Relaxed structures: SiO2

The crystal structure of SiO2 at 9 GPa was changed from rutile to P3221 or P3121. The composition was held, and the atoms and the lattice relaxed at 9 GPa within each structure's symmetry.

SiO2 (P3221), at 9 GPa, relaxed in PBE (Quantum ESPRESSO):
{"group": "P3_221", "cell": {"a": 4.695, "c": 5.278}, "sites": [["O", "6c", 0.1003, 0.7016, 0.5714], ["Si", "3a", 0, 0.4501, "1/3"]]}

SiO2 (P3121), at 9 GPa, relaxed in PBE (Quantum ESPRESSO):
{"group": "P3_121", "cell": {"a": 4.695, "c": 5.278}, "sites": [["O", "6c", 0.1003, 0.7016, 0.4286], ["Si", "3a", 0, 0.4501, "2/3"]]}
